Relaxed structures from a DFT study of In on Be's site in BeO (P63mc)

They can include metastable forms and reference structures, such as a clean host or a free molecule. Learned potentials proposed many of the starting structures, and made any amorphous part.

A periodic cell (Be51InO52, charge +1), relaxed in r2SCAN:
104
Lattice="6.7271 6.991 0 -2.6908 9.3213 0 4.0363 2.3303 8.741" pbc="T T T"
Be 5.3 6.122 0
Be 2.687 6.225 -0.001
Be 0.119 10.852 -0.001
Be 2.722 10.881 0.002
Be 1.332 13.174 0.003
Be 4.015 13.23 0.002
O 1.34 3.88 1.649
O -0.001 6.214 1.646
O 1.342 8.544 1.646
O 4.041 8.543 1.644
O -1.346 8.553 1.644
O -0.005 10.865 1.65
O 5.391 10.879 1.645
O 4.029 3.873 1.655
O 2.693 6.215 1.653
O 5.371 6.22 1.651
O 2.702 10.876 1.651
O 4.028 13.215 1.651
O 6.726 8.544 1.933
Be 2.69 3.102 2.194
Be 1.344 5.449 2.186
Be 4.023 5.425 2.193
Be 0.007 7.762 2.189
Be 2.681 7.767 2.188
Be 1.359 10.09 2.185
Be 4.042 10.1 2.188
Be 2.689 12.428 2.189
Be 5.38 12.443 2.187
Be 4.034 14.762 2.186
Be 5.329 7.742 2.279
Be -1.298 10.066 2.281
Be 6.724 10.156 2.28
O 1.344 5.442 3.823
O 4.034 5.427 3.848
O -0.001 7.764 3.832
O 2.687 7.773 3.828
O 1.348 10.094 3.822
O 4.043 10.094 3.829
O 2.685 12.43 3.846
O 5.382 12.431 3.826
O 4.038 14.765 3.825
O 2.689 3.104 3.85
O 5.359 7.757 3.881
O 8.09 7.75 3.882
O 6.723 10.123 3.881
Be 2.693 10.859 4.347
Be 4.047 13.212 4.347
Be 1.339 3.903 4.373
Be 4.034 3.88 4.367
Be 2.679 6.226 4.35
Be 5.389 6.208 4.372
Be 1.34 8.544 4.364
Be 4.023 8.545 4.385
Be 6.727 8.547 4.387
Be 0.011 10.86 4.373
Be 5.37 10.887 4.384
Be 6.728 13.206 4.364
Be 5.386 15.519 4.386
O 2.674 6.24 5.989
O 5.405 6.224 6.001
O 4.032 8.541 6.024
O 9.411 8.521 6.002
O 1.334 8.553 6.014
O 6.732 8.552 6.027
O 2.692 10.847 5.987
O 5.368 10.881 6.024
O 8.053 10.892 6.002
O 4.063 13.209 5.987
O 6.738 13.209 6.014
O 5.379 15.518 6.026
O 4.035 3.884 6.107
Be 4.035 5.537 6.471
Be 8.059 7.742 6.548
Be 2.674 7.793 6.545
Be 5.391 7.783 6.547
Be 9.332 10.05 6.476
Be 1.34 10.097 6.538
Be 4.041 10.082 6.548
Be 6.706 10.104 6.548
Be 2.778 12.377 6.464
Be 5.408 12.431 6.545
Be 8.076 12.439 6.538
Be 4.039 14.749 6.542
Be 6.728 14.757 6.552
O 4.035 5.769 8.103
O 9.134 9.934 8.108
O 2.977 12.262 8.098
O 6.703 5.406 8.207
O 8.032 7.704 8.205
O 2.655 7.833 8.201
O 5.407 7.81 8.202
O 4.059 10.054 8.199
O 6.676 10.1 8.201
O 5.455 12.426 8.203
O 8.107 12.426 8.203
O 6.727 14.759 8.209
O 8.059 17.123 8.205
In 4.038 3.886 8.688
Be 5.43 6.314 8.74
Be 4.046 8.543 8.738
Be 2.753 10.782 8.738
Be 5.373 10.866 8.738
Be 7.961 10.869 8.738
Be 9.376 13.32 8.739

A periodic cell (Be51InO52, charge -1), relaxed in r2SCAN:
104
Lattice="6.7271 6.991 0 -2.6908 9.3213 0 4.0363 2.3303 8.741" pbc="T T T"
Be 2.733 10.871 0.005
Be 4.016 13.234 0.004
In 0.023 1.543 0.122
O 1.344 3.887 1.664
O 4.027 3.86 1.655
O 0.002 6.202 1.651
O 2.697 6.213 1.654
O 5.36 6.207 1.663
O -1.333 8.535 1.659
O 1.341 8.536 1.65
O 4.03 8.533 1.657
O 0.013 10.851 1.665
O 2.713 10.87 1.657
O 5.39 10.887 1.66
O 4.025 13.215 1.656
Be 2.678 3.085 2.188
Be 1.349 5.439 2.182
Be 4.026 5.416 2.19
Be 0.003 7.753 2.188
Be 2.684 7.765 2.186
Be 1.362 10.085 2.182
Be 4.059 10.086 2.187
Be 2.689 12.423 2.188
Be 5.379 12.436 2.186
Be 4.032 14.774 2.179
Be 5.337 7.742 2.313
Be -1.312 10.067 2.307
Be 6.725 10.14 2.311
O 6.72 8.54 2.41
O 2.683 3.089 3.847
O 4.021 5.401 3.842
O 1.352 5.453 3.82
O 0.008 7.74 3.837
O 2.669 7.771 3.83
O 1.373 10.081 3.818
O 4.054 10.086 3.836
O 2.688 12.421 3.837
O 5.371 12.446 3.828
O 4.037 14.768 3.821
O 5.255 7.695 3.942
O 8.188 7.684 3.937
O 6.719 10.234 3.942
Be 6.726 8.542 4.18
Be 2.679 6.223 4.348
Be 2.703 10.848 4.346
Be 4.043 13.22 4.343
Be 1.346 3.919 4.39
Be 4.026 3.864 4.384
Be 5.371 6.186 4.388
Be 1.337 8.534 4.368
Be 4.002 8.532 4.412
Be 0.035 10.843 4.388
Be 5.366 10.906 4.41
Be 6.731 13.196 4.367
Be 5.402 15.5 4.405
O 2.662 6.236 5.967
O 5.421 6.204 5.995
O 1.333 8.537 6.016
O 4.021 8.535 6.047
O 6.736 8.548 6.002
O 2.688 10.824 5.964
O 5.353 10.884 6.046
O 8.059 10.907 5.998
O 4.072 13.216 5.961
O 6.733 13.201 6.016
O 5.387 15.501 6.039
O 6.744 17.83 5.996
O 4.039 3.874 6.06
Be 2.62 3.059 6.497
Be 4.036 5.52 6.489
Be 5.407 7.773 6.536
Be 8.058 7.752 6.532
Be 1.344 10.091 6.543
Be 6.717 10.088 6.535
Be 2.773 12.373 6.472
Be 8.08 12.432 6.545
Be 4.039 14.739 6.548
Be 2.677 7.773 6.566
Be 4.03 10.082 6.573
Be 5.394 12.429 6.566
Be 6.728 14.748 6.564
O 4.026 5.848 8.016
O 9.064 9.888 8.028
O 3.069 12.2 7.994
O 6.716 5.401 8.201
O 8.034 7.686 8.205
O 2.638 7.832 8.215
O 5.425 7.806 8.206
O 4.058 10.027 8.216
O 6.665 10.101 8.203
O 5.472 12.432 8.217
O 8.101 12.43 8.2
O 6.73 14.752 8.216
O 8.06 17.104 8.199
Be 5.391 6.269 8.72
Be 4.049 8.524 8.733
Be 9.348 8.495 8.722
Be 6.731 8.551 8.728
Be 2.743 10.826 8.723
Be 8.007 10.847 8.72
Be 5.37 10.862 8.733
Be 4.104 13.16 8.726
Be 9.412 13.28 8.727
Be 5.362 15.498 8.739

A periodic cell (Be51InO52, charge -3), relaxed in r2SCAN:
104
Lattice="6.7271 6.991 0 -2.6908 9.3213 0 4.0363 2.3303 8.741" pbc="T T T"
Be -0.137 10.828 0.009
Be 4.364 8.686 0.067
Be 5.411 10.578 0.062
In -0.008 1.627 0.218
O 5.364 6.235 1.65
O -1.326 8.503 1.643
O 1.34 3.894 1.669
O 4.029 3.883 1.652
O 0.007 6.205 1.657
O 2.697 6.219 1.658
O 1.333 8.54 1.651
O 3.976 8.545 1.736
O 0.087 10.886 1.709
O 2.72 10.883 1.662
O 5.368 10.938 1.737
O 4.012 13.23 1.651
Be -1.366 10.141 2.057
Be 2.686 3.096 2.19
Be 1.349 5.445 2.174
Be 4.03 5.437 2.175
Be -0.001 7.763 2.172
Be 2.663 7.775 2.178
Be 1.373 10.089 2.174
Be 4.055 10.101 2.21
Be 2.687 12.43 2.173
Be 5.369 12.462 2.175
Be 4.036 14.791 2.155
Be 5.289 7.784 2.326
Be 6.687 10.188 2.345
O 6.646 8.6 2.452
O 2.681 3.107 3.846
O 4.019 5.409 3.831
O 1.349 5.467 3.82
O 0.003 7.751 3.831
O 2.654 7.772 3.842
O 1.374 10.069 3.81
O 2.684 12.426 3.824
O 5.366 12.469 3.829
O 4.03 14.781 3.797
O 8.164 7.701 3.903
O 4.056 10.094 3.855
O 5.231 7.693 3.957
O 6.722 10.27 3.97
Be 6.733 8.545 4.144
Be 0.016 10.832 4.344
Be 2.694 10.837 4.329
Be 4.043 13.24 4.327
Be 1.349 3.936 4.406
Be 4.022 3.871 4.375
Be 2.676 6.232 4.354
Be 5.372 6.193 4.377
Be 1.331 8.531 4.374
Be 3.99 8.536 4.432
Be 5.363 10.926 4.433
Be 6.717 13.211 4.368
Be 5.396 15.533 4.372
O 2.667 10.792 5.913
O 4.067 13.243 5.922
O 4.041 3.881 6.026
O 2.666 6.232 5.961
O 5.436 6.213 5.968
O 1.328 8.521 6.016
O 6.739 8.559 5.999
O 8.073 10.916 6.001
O 6.707 13.211 6
O 5.385 15.515 6.019
O 6.746 17.816 5.952
O 4.024 8.538 6.056
O 5.344 10.899 6.056
Be 2.76 12.362 6.412
Be 2.639 3.047 6.493
Be 4.053 5.521 6.485
Be 5.416 7.786 6.547
Be 8.057 7.767 6.525
Be 1.338 10.079 6.529
Be 8.057 12.448 6.545
Be 4.04 14.746 6.537
Be 2.685 7.756 6.616
Be 4.021 10.099 6.596
Be 6.734 10.101 6.587
Be 5.353 12.437 6.602
Be 6.718 14.75 6.562
O 3.121 12.108 7.836
O 4.106 5.909 7.966
O 9.101 9.794 7.979
O 8.005 12.502 8.137
O 6.722 5.412 8.181
O 8.028 7.667 8.2
O 2.65 7.846 8.213
O 5.456 7.83 8.212
O 4.067 10.005 8.227
O 6.669 10.103 8.193
O 5.434 12.447 8.231
O 6.713 14.767 8.209
O 8.059 17.082 8.18
Be 5.418 6.286 8.696
Be 4.035 8.5 8.723
Be 9.358 8.467 8.69
Be 6.752 8.605 8.712
Be 2.736 10.851 8.686
Be 5.4 10.87 8.716
Be 6.725 13.209 8.733
Be 5.354 15.489 8.727
Be 8.076 15.538 8.727

A periodic cell (Be51InO52, charge -2, atomic moments summing to 0.6 μB), relaxed in r2SCAN:
104
Lattice="6.7271 6.991 0 -2.6908 9.3213 0 4.0363 2.3303 8.741" pbc="T T T"
Be 4.096 8.558 0.001
Be 5.406 10.813 0.011
Be 4.032 13.214 -0.001
In -0.038 1.569 0.164
O 1.338 3.878 1.662
O 4.029 3.868 1.658
O 0.006 6.198 1.661
O 2.694 6.21 1.662
O 5.361 6.217 1.659
O -1.329 8.502 1.667
O 1.333 8.533 1.657
O 3.99 8.534 1.707
O 0.042 10.864 1.673
O 2.714 10.873 1.657
O 5.372 10.919 1.707
O 4.016 13.216 1.655
Be 2.68 3.085 2.185
Be 1.348 5.43 2.179
Be 4.03 5.423 2.184
Be -0.001 7.751 2.188
Be 2.668 7.765 2.193
Be -1.356 10.092 2.195
Be 1.363 10.085 2.177
Be 4.055 10.09 2.199
Be 2.688 12.42 2.183
Be 5.37 12.449 2.189
Be 4.031 14.774 2.171
Be 5.3 7.758 2.328
Be 6.696 10.165 2.329
O 6.668 8.573 2.471
O 2.683 3.093 3.841
O 4.021 5.398 3.836
O 1.353 5.458 3.821
O 0.01 7.74 3.842
O 2.659 7.766 3.844
O 1.375 10.072 3.813
O 2.688 12.419 3.83
O 5.368 12.457 3.834
O 4.033 14.771 3.811
O 8.177 7.686 3.916
O 4.057 10.086 3.852
O 5.238 7.69 3.962
O 6.72 10.255 3.966
Be 6.727 8.545 4.167
Be 2.701 10.842 4.341
Be 4.042 13.228 4.338
Be 1.351 3.925 4.396
Be 4.026 3.861 4.38
Be 2.682 6.22 4.351
Be 5.371 6.183 4.385
Be 1.335 8.531 4.375
Be 3.992 8.532 4.429
Be 0.028 10.834 4.361
Be 5.363 10.916 4.427
Be 6.725 13.199 4.37
Be 5.399 15.51 4.39
O 2.679 10.807 5.945
O 4.075 13.228 5.942
O 4.043 3.873 6.037
O 2.668 6.231 5.964
O 5.436 6.208 5.981
O 1.337 8.522 6.021
O 6.74 8.554 6.013
O 8.071 10.911 5.998
O 6.724 13.204 6.007
O 5.392 15.509 6.032
O 6.746 17.812 5.967
O 4.022 8.537 6.062
O 5.357 10.886 6.062
Be 2.768 12.37 6.449
Be 2.638 3.047 6.483
Be 4.053 5.51 6.48
Be 5.412 7.777 6.545
Be 8.06 7.758 6.537
Be 1.343 10.08 6.539
Be 8.073 12.44 6.547
Be 4.045 14.741 6.543
Be 2.685 7.756 6.595
Be 4.025 10.093 6.592
Be 6.736 10.095 6.561
Be 5.379 12.432 6.581
Be 6.727 14.746 6.569
O 3.106 12.172 7.917
O 4.095 5.889 7.974
O 9.063 9.811 7.98
O 6.724 5.401 8.194
O 8.029 7.662 8.21
O 2.651 7.807 8.23
O 5.451 7.831 8.212
O 4.061 10.016 8.229
O 6.687 10.122 8.216
O 5.46 12.44 8.226
O 8.058 12.461 8.166
O 6.724 14.756 8.218
O 8.065 17.082 8.19
Be 5.416 6.281 8.707
Be 4.048 8.51 8.74
Be 9.359 8.47 8.707
Be 6.755 8.578 8.731
Be 2.726 10.864 8.721
Be 5.379 10.867 8.736
Be 4.047 13.151 8.724
Be 6.758 13.203 8.738
Be 5.36 15.484 8.74

A periodic cell (Be51InO52, atomic moments summing to 0.7 μB), relaxed in r2SCAN:
104
Lattice="6.7271 6.991 0 -2.6908 9.3213 0 4.0363 2.3303 8.741" pbc="T T T"
In 0.014 1.551 0.019
Be 2.731 10.88 0.001
Be 1.328 13.169 -0.001
Be 4.012 13.238 0
O -0.002 6.212 1.645
O 2.694 6.218 1.65
O 1.34 8.544 1.645
O 4.037 8.541 1.648
O -1.341 8.55 1.647
O 5.391 10.884 1.65
O 1.338 3.884 1.653
O 4.027 3.871 1.653
O 5.366 6.22 1.654
O -0.001 10.862 1.654
O 2.705 10.877 1.652
O 4.027 13.217 1.651
O 6.721 8.546 2.112
Be 2.683 3.098 2.187
Be 1.345 5.445 2.178
Be 4.027 5.426 2.188
Be 0.002 7.763 2.183
Be 2.683 7.771 2.181
Be 1.356 10.093 2.178
Be 4.049 10.096 2.183
Be 2.688 12.429 2.186
Be 5.379 12.44 2.181
Be 4.033 14.771 2.178
Be 5.337 7.748 2.299
Be -1.312 10.073 2.298
Be 6.723 10.145 2.299
O 2.686 3.102 3.844
O 1.344 5.448 3.816
O 4.029 5.424 3.84
O 0.001 7.76 3.83
O 2.681 7.776 3.824
O 1.354 10.09 3.816
O 4.047 10.093 3.829
O 2.687 12.428 3.837
O 5.38 12.436 3.824
O 4.039 14.768 3.819
O 5.327 7.743 3.914
O 8.116 7.733 3.913
O 6.72 10.157 3.915
Be 2.678 6.226 4.344
Be 2.695 10.857 4.341
Be 4.046 13.217 4.341
Be 1.342 3.911 4.377
Be 4.031 3.878 4.375
Be 5.383 6.202 4.376
Be 1.339 8.543 4.362
Be 4.015 8.545 4.396
Be 6.725 8.547 4.355
Be 0.019 10.858 4.377
Be 5.367 10.895 4.395
Be 6.728 13.206 4.362
Be 5.39 15.515 4.394
O 2.667 6.24 5.972
O 5.413 6.219 5.994
O 1.335 8.547 6.011
O 4.029 8.541 6.034
O 9.422 8.518 5.995
O 6.733 8.554 6.019
O 2.689 10.838 5.969
O 5.361 10.884 6.033
O 8.053 10.902 5.996
O 4.067 13.216 5.969
O 6.732 13.209 6.011
O 5.383 15.517 6.031
O 4.037 3.883 6.064
Be 2.615 3.066 6.486
Be 4.034 5.527 6.478
Be 5.394 7.778 6.549
Be 8.063 7.75 6.548
Be 1.342 10.096 6.539
Be 6.712 10.105 6.548
Be 2.772 12.379 6.465
Be 8.077 12.441 6.539
Be 4.039 14.747 6.545
Be 2.675 7.785 6.553
Be 4.033 10.086 6.559
Be 5.399 12.435 6.553
Be 6.728 14.756 6.556
O 3.029 12.23 8.038
O 4.03 5.816 8.053
O 9.092 9.913 8.062
O 6.711 5.407 8.202
O 8.032 7.693 8.205
O 2.643 7.839 8.205
O 5.421 7.814 8.204
O 4.059 10.037 8.206
O 6.665 10.108 8.202
O 5.468 12.434 8.208
O 8.103 12.433 8.198
O 6.728 14.759 8.209
O 8.058 17.115 8.198
Be 5.41 6.295 8.726
Be 4.046 8.531 8.734
Be 9.341 8.477 8.728
Be 6.731 8.559 8.734
Be 2.748 10.806 8.724
Be 5.366 10.87 8.733
Be 7.983 10.863 8.725
Be 4.131 13.171 8.727
Be 9.395 13.306 8.727

A periodic cell (Be51InO52, charge -5), relaxed in r2SCAN:
104
Lattice="6.7271 6.991 0 -2.6908 9.3213 0 4.0363 2.3303 8.741" pbc="T T T"
Be 1.259 3.618 0.006
Be 5.641 6.475 0.045
Be 4.316 8.614 0.015
Be -1.536 8.753 0.012
Be 5.476 10.5 0.056
Be -0.385 10.979 0.052
In 0.004 1.543 0.296
O 1.372 3.931 1.74
O 4.023 3.853 1.654
O 0.001 6.205 1.659
O 2.695 6.226 1.666
O 5.336 6.168 1.735
O -1.313 8.493 1.73
O 1.332 8.54 1.662
O 3.973 8.55 1.733
O 0.056 10.864 1.733
O 2.723 10.882 1.658
O 5.358 10.933 1.731
O 4.012 13.229 1.657
Be 1.375 10.085 2.148
Be 2.682 3.095 2.199
Be 4.011 5.411 2.163
Be 1.351 5.46 2.156
Be 0.01 7.745 2.167
Be 2.667 7.774 2.166
Be 5.334 7.755 2.237
Be -1.312 10.067 2.242
Be 4.054 10.097 2.205
Be 6.721 10.148 2.248
Be 2.686 12.428 2.161
Be 5.373 12.457 2.16
Be 4.032 14.777 2.185
O 6.727 8.549 2.473
O 4.009 5.403 3.837
O 1.337 5.476 3.809
O 0.017 7.743 3.844
O 2.664 7.777 3.832
O 1.388 10.07 3.802
O 2.689 12.425 3.819
O 5.371 12.463 3.824
O 4.041 14.775 3.817
O 2.686 3.096 3.852
O 5.245 7.708 3.939
O 8.192 7.68 3.93
O 4.054 10.097 3.851
O 6.707 10.249 3.941
Be 6.721 8.551 4.178
Be 2.662 6.234 4.329
Be 2.703 10.84 4.336
Be 4.052 13.235 4.329
Be 1.325 3.94 4.367
Be 4.024 3.871 4.373
Be 5.375 6.205 4.366
Be 1.345 8.528 4.375
Be 4.004 8.534 4.431
Be 0.04 10.826 4.358
Be 5.369 10.916 4.429
Be 6.72 13.208 4.374
Be 5.413 15.513 4.405
O 2.632 6.242 5.908
O 5.45 6.21 5.945
O 2.674 10.808 5.917
O 8.046 10.945 5.944
O 4.081 13.247 5.905
O 6.77 17.809 5.932
O 4.043 3.881 6.009
O 1.337 8.522 6.001
O 4.023 8.54 6.048
O 6.742 8.561 6.002
O 5.344 10.894 6.045
O 6.711 13.216 6
O 5.406 15.517 6.022
Be 2.613 3.058 6.436
Be 4.034 5.535 6.436
Be 2.777 12.381 6.427
Be 1.344 10.076 6.531
Be 8.063 12.45 6.532
Be 4.056 14.755 6.533
Be 2.706 7.748 6.638
Be 5.406 7.769 6.605
Be 8.072 7.797 6.6
Be 4.019 10.108 6.643
Be 6.739 10.094 6.609
Be 5.353 12.426 6.639
Be 6.729 14.753 6.572
O 4.007 6.03 7.835
O 8.912 9.792 7.836
O 3.222 12.146 7.825
O 6.765 5.417 8.142
O 8.069 12.476 8.141
O 8.044 17.063 8.14
O 7.987 7.655 8.197
O 5.428 7.828 8.219
O 2.633 7.906 8.211
O 4.068 10.026 8.234
O 6.641 10.095 8.214
O 5.533 12.404 8.212
O 6.728 14.757 8.21
Be 4.041 8.523 8.697
Be 6.742 8.557 8.691
Be 5.366 10.874 8.699
Be 6.756 13.192 8.714
Be 5.355 15.521 8.704
Be 8.069 15.566 8.714

A periodic cell (Be51InO52, charge -4, atomic moments summing to 0.6 μB), relaxed in r2SCAN:
104
Lattice="6.7271 6.991 0 -2.6908 9.3213 0 4.0363 2.3303 8.741" pbc="T T T"
Be -0.22 10.892 0.018
Be 4.399 8.668 0.065
Be 5.459 10.502 0.073
In 0.024 1.539 0.276
O 1.358 3.915 1.702
O 4.028 3.868 1.655
O 0.011 6.199 1.66
O 2.697 6.224 1.663
O 5.341 6.195 1.69
O -1.312 8.474 1.702
O 1.334 8.537 1.66
O 3.982 8.546 1.733
O 0.085 10.877 1.73
O 2.728 10.879 1.664
O 5.37 10.931 1.735
O 4.015 13.225 1.65
Be -1.34 10.096 2.123
Be 2.684 3.093 2.193
Be 1.353 5.449 2.171
Be 4.02 5.422 2.176
Be 0.009 7.745 2.18
Be 2.67 7.776 2.172
Be 1.378 10.085 2.168
Be 4.06 10.098 2.21
Be 2.69 12.428 2.165
Be 5.374 12.456 2.165
Be 4.033 14.781 2.167
Be 5.318 7.769 2.283
Be 6.707 10.165 2.303
O 6.685 8.58 2.474
O 2.682 3.104 3.849
O 4.011 5.405 3.835
O 1.342 5.473 3.818
O 0.015 7.743 3.846
O 2.663 7.774 3.838
O 1.382 10.069 3.809
O 2.684 12.427 3.819
O 5.369 12.466 3.825
O 4.033 14.781 3.807
O 8.178 7.692 3.919
O 4.056 10.094 3.853
O 5.241 7.699 3.951
O 6.714 10.262 3.962
Be 6.733 8.547 4.152
Be 2.668 6.233 4.346
Be 0.026 10.83 4.349
Be 2.699 10.838 4.33
Be 4.048 13.242 4.321
Be 1.335 3.94 4.39
Be 4.019 3.872 4.377
Be 5.371 6.199 4.372
Be 1.341 8.529 4.375
Be 4.001 8.534 4.432
Be 5.365 10.923 4.432
Be 6.717 13.208 4.377
Be 5.407 15.526 4.383
O 2.646 6.242 5.937
O 2.664 10.797 5.908
O 4.077 13.257 5.902
O 6.752 17.816 5.943
O 4.037 3.882 6.019
O 5.441 6.216 5.955
O 1.331 8.524 6.006
O 6.737 8.554 6.01
O 8.05 10.934 5.972
O 6.706 13.213 6.008
O 5.397 15.525 6.02
O 4.028 8.546 6.056
O 5.342 10.9 6.053
Be 2.765 12.378 6.396
Be 2.616 3.059 6.464
Be 4.039 5.529 6.46
Be 1.338 10.08 6.526
Be 8.06 12.448 6.543
Be 4.048 14.758 6.527
Be 2.695 7.758 6.624
Be 5.407 7.778 6.572
Be 8.065 7.783 6.552
Be 4.012 10.116 6.623
Be 6.729 10.095 6.602
Be 5.342 12.434 6.619
Be 6.724 14.753 6.564
O 3.181 12.137 7.795
O 4.047 5.957 7.897
O 8.984 9.815 7.903
O 8.041 12.479 8.144
O 6.75 5.436 8.153
O 8.041 7.676 8.212
O 5.443 7.806 8.223
O 2.645 7.888 8.203
O 4.044 10.027 8.24
O 6.617 10.083 8.194
O 5.468 12.443 8.23
O 6.725 14.76 8.205
O 8.042 17.077 8.155
Be 5.366 6.181 8.702
Be 4.028 8.518 8.715
Be 6.739 8.585 8.707
Be 9.416 8.563 8.705
Be 5.374 10.874 8.714
Be 2.631 10.975 8.718
Be 6.745 13.198 8.729
Be 5.365 15.504 8.72
Be 8.078 15.553 8.715

A periodic cell (Be111InO112, charge +1), relaxed in r2SCAN:
224
Lattice="-1.3454 11.6517 -4.3705 -9.4179 6.991 4.3705 9.4179 -2.3303 8.741" pbc="T T T"
O -1.346 8.553 -2.722
O -2.695 10.882 -2.72
O 0.005 10.882 -2.721
O -4.031 13.199 -2.72
Be -1.345 10.098 -2.177
Be -2.743 12.398 -2.078
O 0 3.436 -0.633
O -1.375 5.511 -0.537
O -2.697 7.791 -0.535
O 0 7.792 -0.533
O -4.038 10.101 -0.531
O -1.346 10.109 -0.529
O 1.346 10.103 -0.532
O -5.38 12.425 -0.53
O -2.713 12.415 -0.473
O -6.709 14.742 -0.534
In -0.001 1.553 -0.041
Be -1.393 4.005 0.001
Be -2.709 6.253 0.004
Be 0.001 6.255 0.001
Be -4.036 8.553 0.001
Be -1.346 8.557 0.005
Be 1.35 8.555 0.004
Be -5.378 10.877 0.004
Be -2.695 10.863 0.033
Be 0.004 10.863 0.033
Be -6.72 13.201 0
Be -4.047 13.206 0.032
Be -1.345 13.204 0.035
Be -8.049 15.499 0.003
Be -5.371 15.529 0.003
Be -9.337 17.763 0
O -6.694 8.553 1.625
O -8.049 10.899 1.624
O -6.717 13.215 1.65
O -4.027 3.879 1.651
O -1.335 3.885 1.652
O 1.337 3.884 1.652
O -5.373 6.21 1.654
O -2.689 6.22 1.656
O 0.001 6.219 1.653
O 2.692 6.217 1.658
O -4.022 8.548 1.65
O -1.341 8.546 1.655
O 1.345 8.546 1.655
O 4.032 8.544 1.655
O -5.376 10.878 1.657
O -2.69 10.87 1.67
O -0.005 10.869 1.67
O 2.676 10.878 1.65
O -9.418 13.214 1.652
O -4.039 13.209 1.67
O -1.345 13.204 1.67
O -8.067 15.534 1.654
O -5.377 15.538 1.652
O 0 1.554 1.943
Be -2.689 3.107 2.196
Be 2.691 3.105 2.196
Be -4.025 5.435 2.189
Be 4.03 5.428 2.19
Be -1.344 5.455 2.197
Be 1.347 5.453 2.197
Be -5.346 7.764 2.178
Be -2.68 7.773 2.192
Be 0.002 7.774 2.192
Be 2.684 7.768 2.192
Be -6.716 10.105 2.17
Be -4.032 10.098 2.195
Be -1.346 10.095 2.203
Be 1.336 10.096 2.196
Be 4.003 10.096 2.179
Be -5.38 12.432 2.194
Be -2.691 12.427 2.199
Be 0.001 12.426 2.199
Be -8.059 12.461 2.177
Be -9.416 14.769 2.188
Be -6.718 14.765 2.189
Be -4.04 14.76 2.197
Be -8.058 17.081 2.194
Be 1.398 0.746 2.293
Be 0.001 3.168 2.296
O -7.787 7.603 3.737
O 6.444 9.935 3.737
O 4.039 0.779 3.84
O -2.679 3.101 3.844
O 2.682 3.099 3.845
O 5.378 3.107 3.839
O -6.678 5.374 3.834
O -4.014 5.427 3.838
O -1.34 5.438 3.843
O 1.343 5.435 3.844
O 4.021 5.416 3.84
O 5.336 7.705 3.833
O -5.303 7.759 3.834
O -2.667 7.767 3.842
O 0.001 7.764 3.843
O 2.674 7.757 3.842
O -6.744 10.089 3.836
O -4.036 10.098 3.844
O -1.351 10.096 3.849
O 1.324 10.095 3.844
O 3.96 10.09 3.834
O -5.383 12.427 3.843
O -2.691 12.427 3.846
O 0 12.427 3.846
O -8.042 12.502 3.835
O -6.716 14.779 3.84
O -4.041 14.757 3.841
O 1.368 0.763 3.898
O 0.001 3.133 3.901
Be 4.034 -0.774 4.373
Be 2.704 1.554 4.403
Be 5.381 1.557 4.371
Be -1.351 3.896 4.405
Be 1.355 3.894 4.406
Be 4.03 3.874 4.375
Be -5.346 6.195 4.37
Be -2.678 6.215 4.377
Be 0.002 6.215 4.382
Be 2.685 6.207 4.377
Be 5.359 6.178 4.373
Be 6.649 8.443 4.37
Be -6.598 8.526 4.371
Be -3.993 8.545 4.377
Be -1.334 8.544 4.38
Be 1.336 8.541 4.377
Be 4.004 8.526 4.369
Be -5.373 10.878 4.375
Be -2.691 10.875 4.378
Be -0.011 10.874 4.378
Be 2.649 10.873 4.377
Be 5.255 10.857 4.371
Be -8.024 10.996 4.372
Be -6.705 13.242 4.378
Be -4.035 13.2 4.373
Be -1.345 13.2 4.373
Be 1.346 13.201 4.372
Be -5.378 15.545 4.372
Be -2.692 15.519 4.355
O 6.696 -0.767 5.996
O 2.694 1.556 6.04
O 5.378 1.557 6.025
O -1.349 3.89 6.045
O 1.351 3.889 6.046
O 4.035 3.881 6.025
O 6.719 3.897 6.017
O -5.377 6.214 6.02
O -2.686 6.216 6.029
O 0.002 6.214 6.036
O 2.689 6.212 6.03
O 5.376 6.213 6.023
O -6.731 8.536 6.021
O -4.031 8.545 6.026
O -1.34 8.544 6.032
O 1.343 8.543 6.03
O 4.034 8.543 6.019
O -5.391 10.866 6.022
O -2.694 10.872 6.026
O -0.002 10.874 6.027
O 2.688 10.87 6.026
O -4.044 13.19 6.021
O -1.345 13.198 6.027
O 1.354 13.191 6.02
O -2.699 15.504 5.997
Be 6.717 0.785 6.54
Be 8.059 3.14 6.547
Be -4.057 14.731 6.548
Be -1.345 14.745 6.54
Be 4.034 0.777 6.563
Be 0.001 3.106 6.564
Be 2.696 3.106 6.568
Be 5.379 3.112 6.556
Be -4.031 5.436 6.555
Be -1.343 5.442 6.568
Be 1.346 5.441 6.569
Be 4.035 5.432 6.557
Be 6.722 5.446 6.557
Be -5.365 7.762 6.565
Be -2.687 7.77 6.556
Be 0.001 7.767 6.563
Be 2.689 7.767 6.553
Be 5.368 7.759 6.563
Be -4.036 10.096 6.56
Be -1.347 10.1 6.556
Be 1.34 10.098 6.557
Be 4.022 10.09 6.564
Be -2.694 12.422 6.556
Be 0.003 12.422 6.556
Be 2.697 12.419 6.558
O 4.038 0.775 8.213
O 6.744 0.769 8.207
O 0.001 3.102 8.207
O 2.697 3.104 8.211
O 5.383 3.11 8.21
O -4.038 5.442 8.203
O -1.34 5.442 8.23
O 1.343 5.441 8.231
O 4.041 5.435 8.205
O -2.694 7.773 8.201
O 0.001 7.764 8.227
O 2.697 7.771 8.2
O -1.347 10.104 8.204
O 1.346 10.103 8.205
O -2.693 12.427 8.208
O 0.002 12.427 8.21
O -1.344 14.776 8.206
Be 5.374 1.56 8.743
Be 1.349 3.867 8.726
Be 4.038 3.883 8.742
Be -2.705 6.225 8.724
Be 0.001 6.216 8.749
Be 2.708 6.222 8.724
Be -1.358 8.557 8.722
Be 1.36 8.555 8.722
Be -2.695 10.876 8.738
Be -0.001 10.875 8.738
Be -1.346 13.194 8.741
O 1.356 3.852 10.368
O -1.368 8.57 10.366
O 0.001 6.215 10.49
Be -1.437 5.385 10.842
Be 1.438 5.385 10.842
Be 0.001 7.875 10.841
Be 2.713 3.079 10.919
